Relaxed structures: SrCaAu2P2

In SrCaAu2P2, every Ca atom was replaced by Ba or Eu. Each began in the structure of SrCaAu2P2, and the atoms and the lattice relaxed within its symmetry.

SrCaAu2P2 (Imm2), relaxed in PBEsol (our DFT code):
{"group": "Imm2", "cell": {"a": 4.26, "b": 16.3, "c": 7.395}, "sites": [["Au", "2a", 0, 0, 0.3284], ["Au", "2b", 0, 0.5, 0.3378], ["Au", "4d", 0, 0.252, 0.6666], ["Ca", "4d", 0, 0.1248, 0.9973], ["P", "2a", 0, 0, 0.6692], ["P", "2b", 0, 0.5, 0.6649], ["P", "4d", 0, 0.252, 0.3343], ["Sr", "4d", 0, 0.375, 0.0016]]}

SrCaAu2P2 (Imm2), relaxed in SOGGA (VASP):
{"group": "Imm2", "cell": {"a": 4.24, "b": 16.249, "c": 7.363}, "sites": [["Au", "2a", 0, 0, 0.3286], ["Au", "2b", 0, 0.5, 0.3377], ["Au", "4d", 0, 0.252, 0.6665], ["Ca", "4d", 0, 0.1249, 0.9976], ["P", "2a", 0, 0, 0.669], ["P", "2b", 0, 0.5, 0.6649], ["P", "4d", 0, 0.2519, 0.3343], ["Sr", "4d", 0, 0.375, 0.0015]]}

BaSrAu2P2 (Imm2), relaxed in SOGGA (VASP):
{"group": "Imm2", "cell": {"a": 4.296, "b": 17.452, "c": 7.467}, "sites": [["Au", "2a", 0, 0, 0.3372], ["Au", "2b", 0, 0.5, 0.3286], ["Au", "4d", 0, 0.2493, 0.6668], ["Ba", "4d", 0, 0.1247, 0.0001], ["P", "2a", 0, 0, 0.6631], ["P", "2b", 0, 0.5, 0.6704], ["P", "4d", 0, 0.2475, 0.3349], ["Sr", "4d", 0, 0.3748, 0.9985]]}

BaSrAu2P2 (Imm2), relaxed in r2SCAN (VASP):
{"group": "Imm2", "cell": {"a": 4.384, "b": 17.64, "c": 7.608}, "sites": [["Au", "2a", 0, 0, 0.676], ["Au", "2b", 0, 0.5, 0.6613], ["Au", "4d", 0, 0.251, 0.3332], ["Ba", "4d", 0, 0.3756, 0.9992], ["P", "2a", 0, 0, 0.3264], ["P", "2b", 0, 0.5, 0.3365], ["P", "4d", 0, 0.2521, 0.6654], ["Sr", "4d", 0, 0.1256, 0.0021]]}

BaSrAu2P2 (Imm2), relaxed in LDA (SIESTA):
{"group": "Imm2", "cell": {"a": 4.31, "b": 17.366, "c": 7.489}, "sites": [["Au", "2a", 0, 0, 0.327], ["Au", "2b", 0, 0.5, 0.3379], ["Au", "4d", 0, 0.2511, 0.667], ["Ba", "4d", 0, 0.3753, 0.0004], ["P", "2a", 0, 0, 0.6709], ["P", "2b", 0, 0.5, 0.6632], ["P", "4d", 0, 0.253, 0.3351], ["Sr", "4d", 0, 0.1252, 0.998]]}

SrEuAu2P2 (Imm2), spin-polarized, relaxed in SOGGA (VASP):
{"group": "Imm2", "cell": {"a": 4.236, "b": 16.475, "c": 7.358}, "sites": [["Au", "2a", 0, 0, 0.3319], ["Au", "2b", 0, 0.5, 0.3338], ["Au", "4d", 0, 0.2507, 0.6676], ["Eu", "4d", 0, 0.1248, 0.9988], ["P", "2a", 0, 0, 0.6683], ["P", "2b", 0, 0.5, 0.6637], ["P", "4d", 0, 0.2556, 0.335], ["Sr", "4d", 0, 0.375, 0.9998]]}

SrEuAu2P2 (Imm2), spin-polarized, relaxed in r2SCAN (VASP):
{"group": "Imm2", "cell": {"a": 4.314, "b": 16.773, "c": 7.48}, "sites": [["Au", "2a", 0, 0, 0.6681], ["Au", "2b", 0, 0.5, 0.6658], ["Au", "4d", 0, 0.2507, 0.3328], ["Eu", "4d", 0, 0.1249, 0.0014], ["P", "2a", 0, 0, 0.3317], ["P", "2b", 0, 0.5, 0.3351], ["P", "4d", 0, 0.2533, 0.6658], ["Sr", "4d", 0, 0.375, 0.9997]]}

SrEuAu2P2 (Imm2), held on the lattice of SrCaAu2P2, spin-polarized, relaxed in PBEsol (our DFT code):
{"group": "Imm2", "cell": {"a": 4.26, "b": 16.305, "c": 7.393}, "sites": [["Au", "2a", 0, 0, 0.6678], ["Au", "2b", 0, 0.5, 0.6664], ["Au", "4d", 0, 0.2506, 0.3326], ["Eu", "4d", 0, 0.1248, 0.0009], ["P", "2a", 0, 0, 0.3316], ["P", "2b", 0, 0.5, 0.3361], ["P", "4d", 0, 0.2549, 0.6654], ["Sr", "4d", 0, 0.375, 0.0002]]}

SrEuAu2P2 (Imm2), held on the lattice of SrCaAu2P2, spin-polarized, relaxed in SOGGA (VASP):
{"group": "Imm2", "cell": {"a": 4.239, "b": 16.266, "c": 7.358}, "sites": [["Au", "2a", 0, 0, 0.3319], ["Au", "2b", 0, 0.5, 0.3337], ["Au", "4d", 0, 0.2507, 0.6675], ["Eu", "4d", 0, 0.1248, 0.9991], ["P", "2a", 0, 0, 0.6686], ["P", "2b", 0, 0.5, 0.6636], ["P", "4d", 0, 0.2554, 0.3348], ["Sr", "4d", 0, 0.375, 0.9996]]}

SrEuAu2P2 (Imm2), held on the lattice of SrCaAu2P2, spin-polarized, relaxed in r2SCAN (VASP):
{"group": "Imm2", "cell": {"a": 4.302, "b": 16.487, "c": 7.456}, "sites": [["Au", "2a", 0, 0, 0.6679], ["Au", "2b", 0, 0.5, 0.666], ["Au", "4d", 0, 0.2507, 0.3329], ["Eu", "4d", 0, 0.1249, 0.0009], ["P", "2a", 0, 0, 0.3316], ["P", "2b", 0, 0.5, 0.3353], ["P", "4d", 0, 0.2532, 0.666], ["Sr", "4d", 0, 0.375, 0.9999]]}
